Relaxed structures: Y3MnAlS7

In Y3MnAlS7, one S atom in 14 (site 3 of 3) was replaced by P, As or Bi. All runs used one cell of 24 atoms, in which the atoms and the lattice relaxed.

Y3MnAlS7 (P63), spin-polarized, not the ground state, relaxed in r2SCAN:
{"group": "P6_3", "cell": {"a": 9.681, "c": 6.172}, "sites": [["Al", "2b", "1/3", "2/3", 0.9191], ["Mn", "2a", 0, 0, 0.3161], ["S", "2b", "1/3", "2/3", 0.2817], ["S", "6c", 0.0934, 0.573, 0.7628], ["S", "6c", 0.1055, 0.2438, 0.0844], ["Y", "6c", 0.1521, 0.3804, 0.4947]]}

Y3MnAlS7 (P63), spin-polarized, not the ground state, relaxed in PBEsol:
{"group": "P6_3", "cell": {"a": 9.529, "c": 6.079}, "sites": [["Al", "2b", "1/3", "2/3", 0.9222], ["Mn", "2a", 0, 0, 0.3055], ["S", "2b", "1/3", "2/3", 0.289], ["S", "6c", 0.0884, 0.5691, 0.7656], ["S", "6c", 0.1045, 0.245, 0.0787], ["Y", "6c", 0.1537, 0.3785, 0.4978]]}

Y3MnAlS7 (P63), spin-polarized, not the ground state, relaxed in HSE06:
{"group": "P6_3", "cell": {"a": 9.67, "c": 6.164}, "sites": [["Al", "2b", "1/3", "2/3", 0.9192], ["Mn", "2a", 0, 0, 0.3181], ["S", "2b", "1/3", "2/3", 0.2825], ["S", "6c", 0.0938, 0.5743, 0.7617], ["S", "6c", 0.106, 0.2452, 0.0845], ["Y", "6c", 0.1512, 0.3807, 0.4949]]}

Y3MnAlS7 (P63), spin-polarized, not the ground state, relaxed in HISS:
{"group": "P6_3", "cell": {"a": 9.668, "c": 6.163}, "sites": [["Al", "2b", "1/3", "2/3", 0.9197], ["Mn", "2a", 0, 0, 0.319], ["S", "2b", "1/3", "2/3", 0.2815], ["S", "6c", 0.0951, 0.5756, 0.7619], ["S", "6c", 0.1059, 0.2451, 0.085], ["Y", "6c", 0.1498, 0.3811, 0.494]]}

P substituting for S (site 3 of 3) in Y3MnAlS7 (P63), 1 in 14, spin-polarized, not the ground state, relaxed in r2SCAN:
24
Lattice="0.0006 -0.0128 -6.1569 4.8458 -8.3408 -0.018 -4.8721 -8.3561 -0.017" pbc="T T T"
Y -0.397 -13.591 -6.159
S 2.974 -7.523 -5.694
S -3.166 -7.22 -5.672
S 0.161 -1.963 -5.657
S 0.236 -9.137 -4.555
S 1.598 -12.364 -4.549
S -1.903 -11.915 -4.545
S -0.006 -5.553 -4.443
Mn -0.023 -16.65 -4.196
Al -0.022 -11.143 -3.59
Y 1.892 -7.077 -3.138
Y -2.274 -6.442 -3.127
Y 0.377 -3.181 -3.12
P -0.212 -14.747 -2.629
S 3.17 -9.509 -2.594
S -3.038 -9.217 -2.571
S -0.257 -7.581 -1.472
S 1.873 -4.766 -1.462
S -1.605 -4.33 -1.468
S -0.018 -11.172 -1.356
Mn 4.832 -8.332 -1.164
Al 0.005 -5.567 -0.518
Y 2.246 -10.257 -0.061
Y -1.907 -9.619 -0.055

P substituting for S (site 3 of 3) in Y3MnAlS7 (P63), 1 in 14, spin-polarized, not the ground state, relaxed in PBEsol:
24
Lattice="-0.0105 -0.0133 -5.9966 4.7778 -8.2374 -0.0097 -4.8094 -8.2557 -0.0263" pbc="T T T"
Y -0.402 -13.442 -5.974
S 2.92 -7.454 -5.612
S -3.159 -7.12 -5.555
S 0.172 -1.919 -5.551
S 1.6 -12.232 -4.416
S -1.925 -11.78 -4.416
S 0.221 -8.992 -4.418
S -0.016 -5.487 -4.27
Mn -0.031 -16.444 -4.107
Al -0.031 -11.013 -3.478
Y 1.867 -7.011 -3.039
Y -2.265 -6.378 -3.019
Y 0.366 -3.121 -3.016
P -0.242 -14.557 -2.639
S 3.142 -9.42 -2.602
S -2.999 -9.083 -2.553
S -0.269 -7.526 -1.413
S 1.885 -4.704 -1.409
S -1.614 -4.258 -1.411
S -0.022 -11.034 -1.261
Mn 4.749 -8.221 -1.171
Al 0.007 -5.502 -0.488
Y 2.23 -10.117 -0.036
Y -1.912 -9.498 -0.033

P substituting for S (site 3 of 3) in Y3MnAlS7 (P63), 1 in 14, spin-polarized, not the ground state, relaxed in HSE06:
24
Lattice="0.0007 -0.016 -6.1626 4.8436 -8.3226 -0.0225 -4.8627 -8.3336 -0.0213" pbc="T T T"
Y -0.4 -13.558 -6.167
S 2.953 -7.501 -5.71
S -3.152 -7.196 -5.689
S 0.164 -1.998 -5.663
S 1.591 -12.349 -4.561
S -1.896 -11.885 -4.554
S 0.252 -9.121 -4.573
S -0.005 -5.542 -4.449
Mn -0.021 -16.619 -4.22
Al -0.016 -11.116 -3.596
Y 1.887 -7.063 -3.142
Y -2.269 -6.422 -3.135
Y 0.385 -3.175 -3.124
P -0.207 -14.682 -2.628
S 3.167 -9.482 -2.595
S -3.017 -9.19 -2.574
S -0.262 -7.559 -1.486
S 1.874 -4.76 -1.474
S -1.597 -4.313 -1.484
S -0.011 -11.146 -1.359
Mn 4.836 -8.326 -1.141
Al 0.006 -5.55 -0.522
Y 2.254 -10.243 -0.066
Y -1.892 -9.59 -0.06

As substituting for S (site 3 of 3) in Y3MnAlS7 (P63), 1 in 14, spin-polarized, not the ground state, relaxed in r2SCAN:
24
Lattice="0.0087 -0.0166 -6.1611 4.8535 -8.3499 -0.0294 -4.9013 -8.3776 -0.0156" pbc="T T T"
Y -0.416 -13.624 -6.097
S 2.987 -7.556 -5.707
S -3.179 -7.251 -5.672
S 0.166 -1.991 -5.658
S 1.607 -12.369 -4.56
S 0.231 -9.153 -4.564
S -1.915 -11.907 -4.543
S 0.002 -5.56 -4.455
Mn -0.032 -16.719 -4.23
Al -0.019 -11.156 -3.589
Y 1.862 -7.124 -3.154
Y -2.256 -6.459 -3.15
Y 0.384 -3.192 -3.114
As -0.25 -14.68 -2.693
S 3.176 -9.531 -2.611
S -3.072 -9.229 -2.574
S -0.272 -7.599 -1.472
S 1.871 -4.789 -1.463
S -1.61 -4.345 -1.479
S -0.033 -11.203 -1.352
Mn 4.834 -8.353 -1.17
Al -0.002 -5.578 -0.527
Y 2.244 -10.277 -0.079
Y -1.924 -9.635 -0.064

As substituting for S (site 3 of 3) in Y3MnAlS7 (P63), 1 in 14, spin-polarized, not the ground state, relaxed in PBEsol:
24
Lattice="-0.0003 -0.0174 -6.002 4.7869 -8.2494 -0.023 -4.8358 -8.2778 -0.0236" pbc="T T T"
Y -0.427 -13.473 -5.92
S 2.936 -7.488 -5.625
S -3.178 -7.148 -5.564
S 0.183 -1.946 -5.556
S 1.612 -12.245 -4.429
S -1.935 -11.77 -4.414
S 0.221 -9.015 -4.431
S -0.002 -5.496 -4.281
Mn -4.82 -8.263 -4.122
Al -0.024 -11.032 -3.477
Y 1.839 -7.066 -3.051
Y -2.242 -6.402 -3.042
Y 0.379 -3.13 -3.011
As -0.275 -14.488 -2.701
S 3.159 -9.444 -2.615
S -3.028 -9.095 -2.559
S -0.281 -7.547 -1.408
S 1.887 -4.733 -1.412
S -1.615 -4.276 -1.422
S -0.036 -11.067 -1.257
Mn 4.755 -8.24 -1.176
Al 0.002 -5.514 -0.496
Y 2.231 -10.141 -0.055
Y -1.932 -9.514 -0.043

Bi substituting for S (site 3 of 3) in Y3MnAlS7 (P63), 1 in 14, spin-polarized, not the ground state, relaxed in r2SCAN:
24
Lattice="0.0301 -0.0079 -6.2233 4.8801 -8.3891 -0.0343 -4.9823 -8.4485 0.0132" pbc="T T T"
Y -0.471 -13.693 -5.97
S 3.03 -7.624 -5.736
S -3.226 -7.346 -5.669
S 0.163 -2.06 -5.701
S 1.623 -12.371 -4.615
S -1.946 -11.877 -4.555
S 0.203 -9.176 -4.614
S 0.037 -5.577 -4.527
Mn 0.047 -0.076 -4.26
Al -0.014 -11.169 -3.606
Y 1.796 -7.244 -3.209
Y -2.162 -6.556 -3.23
Y 0.384 -3.22 -3.127
Bi -0.301 -14.573 -2.737
S 3.195 -9.59 -2.623
S -3.174 -9.292 -2.544
S -0.289 -7.656 -1.462
S 1.852 -4.835 -1.477
S -1.631 -4.405 -1.529
S -0.068 -11.269 -1.355
Mn 4.838 -8.446 -1.134
Al -0.024 -5.604 -0.549
Y 2.23 -10.337 -0.105
Y -1.977 -9.699 -0.079

Bi substituting for S (site 3 of 3) in Y3MnAlS7 (P63), 1 in 14, spin-polarized, not the ground state, relaxed in PBEsol:
24
Lattice="0.0097 -0.0081 -6.1001 4.7852 -8.2483 -0.0186 -4.9122 -8.3223 -0.0034" pbc="T T T"
Y -0.507 -13.466 -5.871
S 2.966 -7.503 -5.677
S -3.225 -7.193 -5.591
S 0.166 -2.003 -5.636
S 1.592 -12.199 -4.507
S 0.141 -8.991 -4.509
S -1.991 -11.702 -4.446
S 0.039 -5.479 -4.39
Mn -4.865 -8.373 -4.208
Al -0.047 -10.996 -3.511
Y -2.119 -6.508 -3.158
Y 1.761 -7.151 -3.121
Y 0.362 -3.139 -3.045
Bi -0.324 -14.334 -2.723
S 3.124 -9.471 -2.622
S -3.144 -9.126 -2.532
S -1.65 -4.338 -1.489
S -0.283 -7.592 -1.397
S 1.856 -4.758 -1.435
S -0.1 -11.093 -1.271
Mn 4.712 -8.304 -1.134
Al -0.029 -5.525 -0.519
Y 2.178 -10.15 -0.089
Y -2.022 -9.547 -0.061

Bi substituting for S (site 3 of 3) in Y3MnAlS7 (P63), 1 in 14, spin-polarized, not the ground state, relaxed in HSE06:
24
Lattice="0.0343 -0.0082 -6.2242 4.873 -8.3729 -0.0381 -4.9846 -8.4378 0.0161" pbc="T T T"
Y -0.478 -13.675 -5.956
S 3.01 -7.605 -5.735
S -3.219 -7.331 -5.665
S 0.165 -2.087 -5.699
S 1.62 -12.359 -4.624
S -1.944 -11.85 -4.56
S 0.218 -9.17 -4.627
S 0.035 -5.572 -4.527
Mn 0.042 -0.091 -4.261
Al -0.009 -11.155 -3.607
Y 1.789 -7.233 -3.208
Y -2.171 -6.523 -3.233
Y 0.391 -3.218 -3.128
Bi -0.318 -14.519 -2.736
S 3.18 -9.575 -2.621
S -3.17 -9.274 -2.539
S -0.305 -7.638 -1.475
S 1.848 -4.838 -1.488
S -1.626 -4.388 -1.538
S -0.072 -11.259 -1.354
Mn 4.833 -8.43 -1.118
Al -0.028 -5.594 -0.551
Y 2.229 -10.329 -0.108
Y -1.966 -9.675 -0.081
